Relaxed structures: MgZn3O4

A uniaxial stress strained MgZn3O4 along [100]. Positive strain is tensile. Indices refer to the conventional cell of the ordered crystal (Cmmm). On the cubic axes of the simpler crystal in which Mg and Zn aren't told apart, [100] is of the type <110>. The atoms and the rest of the lattice relaxed, so that the only stress is the imposed one.

MgZn3O4 (Cmmm), relaxed in r2SCAN (VASP):
{"group": "Cmmm", "cell": {"a": 6.019, "b": 8.513, "c": 3.016}, "sites": [["Mg", "2b", 0, 0.5, 0], ["O", "4h", 0.2448, 0.5, 0.5], ["O", "4i", 0, 0.2521, 0], ["Zn", "2a", 0, 0, 0], ["Zn", "4f", 0.25, 0.25, 0.5]]}

MgZn3O4 (Cmmm), relaxed in PBEsol (VASP):
{"group": "Cmmm", "cell": {"a": 6.018, "b": 8.511, "c": 3.017}, "sites": [["Mg", "2b", 0, 0.5, 0], ["O", "4h", 0.2453, 0.5, 0.5], ["O", "4i", 0, 0.2516, 0], ["Zn", "2a", 0, 0, 0], ["Zn", "4f", 0.25, 0.25, 0.5]]}

MgZn3O4 (Cmmm), relaxed in vdW-DF-cx (SIESTA):
{"group": "Cmmm", "cell": {"a": 6.045, "b": 8.545, "c": 3.031}, "sites": [["Mg", "2b", 0, 0.5, 0], ["O", "4h", 0.2461, 0.5, 0.5], ["O", "4i", 0, 0.2512, 0], ["Zn", "2a", 0, 0, 0], ["Zn", "4f", 0.25, 0.25, 0.5]]}

MgZn3O4 (Cmmm), -0.8% uniaxial strain along [100], relaxed in r2SCAN (VASP):
{"group": "Cmmm", "cell": {"a": 5.972, "b": 8.549, "c": 3.017}, "sites": [["Mg", "2b", 0, 0.5, 0], ["O", "4h", 0.2455, 0.5, 0.5], ["O", "4i", 0, 0.2527, 0], ["Zn", "2a", 0, 0, 0], ["Zn", "4f", 0.25, 0.25, 0.5]]}

MgZn3O4 (Cmmm), -0.8% uniaxial strain along [100], relaxed in PBEsol (VASP):
{"group": "Cmmm", "cell": {"a": 5.97, "b": 8.546, "c": 3.02}, "sites": [["Mg", "2b", 0, 0.5, 0], ["O", "4h", 0.246, 0.5, 0.5], ["O", "4i", 0, 0.2523, 0], ["Zn", "2a", 0, 0, 0], ["Zn", "4f", 0.25, 0.25, 0.5]]}

MgZn3O4 (Cmmm), -0.8% uniaxial strain along [100], relaxed in vdW-DF-cx (SIESTA):
{"group": "Cmmm", "cell": {"a": 5.997, "b": 8.581, "c": 3.032}, "sites": [["Mg", "2b", 0, 0.5, 0], ["O", "4h", 0.2468, 0.5, 0.5], ["O", "4i", 0, 0.252, 0], ["Zn", "2a", 0, 0, 0], ["Zn", "4f", 0.25, 0.25, 0.5]]}

MgZn3O4 (Cmmm), -1.6% uniaxial strain along [100], relaxed in r2SCAN (VASP):
{"group": "Cmmm", "cell": {"a": 5.923, "b": 8.585, "c": 3.019}, "sites": [["Mg", "2b", 0, 0.5, 0], ["O", "4h", 0.2461, 0.5, 0.5], ["O", "4i", 0, 0.2534, 0], ["Zn", "2a", 0, 0, 0], ["Zn", "4f", 0.25, 0.25, 0.5]]}

MgZn3O4 (Cmmm), -1.6% uniaxial strain along [100], relaxed in PBEsol (VASP):
{"group": "Cmmm", "cell": {"a": 5.921, "b": 8.582, "c": 3.023}, "sites": [["Mg", "2b", 0, 0.5, 0], ["O", "4h", 0.2466, 0.5, 0.5], ["O", "4i", 0, 0.2529, 0], ["Zn", "2a", 0, 0, 0], ["Zn", "4f", 0.25, 0.25, 0.5]]}

MgZn3O4 (Cmmm), -1.6% uniaxial strain along [100], relaxed in vdW-DF-cx (SIESTA):
{"group": "Cmmm", "cell": {"a": 5.948, "b": 8.612, "c": 3.035}, "sites": [["Mg", "2b", 0, 0.5, 0], ["O", "4h", 0.2474, 0.5, 0.5], ["O", "4i", 0, 0.2525, 0], ["Zn", "2a", 0, 0, 0], ["Zn", "4f", 0.25, 0.25, 0.5]]}

MgZn3O4 (Cmmm), -2.4% uniaxial strain along [100], relaxed in r2SCAN (VASP):
{"group": "Cmmm", "cell": {"a": 5.875, "b": 8.619, "c": 3.022}, "sites": [["Mg", "2b", 0, 0.5, 0], ["O", "4h", 0.2466, 0.5, 0.5], ["O", "4i", 0, 0.2541, 0], ["Zn", "2a", 0, 0, 0], ["Zn", "4f", 0.25, 0.25, 0.5]]}

MgZn3O4 (Cmmm), -2.4% uniaxial strain along [100], relaxed in PBEsol (VASP):
{"group": "Cmmm", "cell": {"a": 5.873, "b": 8.616, "c": 3.026}, "sites": [["Mg", "2b", 0, 0.5, 0], ["O", "4h", 0.2471, 0.5, 0.5], ["O", "4i", 0, 0.2536, 0], ["Zn", "2a", 0, 0, 0], ["Zn", "4f", 0.25, 0.25, 0.5]]}

MgZn3O4 (Cmmm), -2.4% uniaxial strain along [100], relaxed in vdW-DF-cx (SIESTA):
{"group": "Cmmm", "cell": {"a": 5.9, "b": 8.639, "c": 3.039}, "sites": [["Mg", "2b", 0, 0.5, 0], ["O", "4h", 0.2478, 0.5, 0.5], ["O", "4i", 0, 0.2529, 0], ["Zn", "2a", 0, 0, 0], ["Zn", "4f", 0.25, 0.25, 0.5]]}

MgZn3O4 (Cmmm), -2.4% uniaxial strain along [100], other dimensions held, relaxed in r2SCAN (VASP):
{"group": "Cmmm", "cell": {"a": 5.875, "b": 8.512, "c": 3.016}, "sites": [["Mg", "2b", 0, 0.5, 0], ["O", "4h", 0.2458, 0.5, 0.5], ["O", "4i", 0, 0.2533, 0], ["Zn", "2a", 0, 0, 0], ["Zn", "4f", 0.25, 0.25, 0.5]]}

MgZn3O4 (Cmmm), -2.4% uniaxial strain along [100], other dimensions held, relaxed in PBEsol (VASP):
{"group": "Cmmm", "cell": {"a": 5.873, "b": 8.511, "c": 3.017}, "sites": [["Mg", "2b", 0, 0.5, 0], ["O", "4h", 0.2463, 0.5, 0.5], ["O", "4i", 0, 0.2528, 0], ["Zn", "2a", 0, 0, 0], ["Zn", "4f", 0.25, 0.25, 0.5]]}

MgZn3O4 (Cmmm), -2.4% uniaxial strain along [100], other dimensions held, relaxed in vdW-DF-cx (SIESTA):
{"group": "Cmmm", "cell": {"a": 5.9, "b": 8.545, "c": 3.031}, "sites": [["Mg", "2b", 0, 0.5, 0], ["O", "4h", 0.2473, 0.5, 0.5], ["O", "4i", 0, 0.2525, 0], ["Zn", "2a", 0, 0, 0], ["Zn", "4f", 0.25, 0.25, 0.5]]}
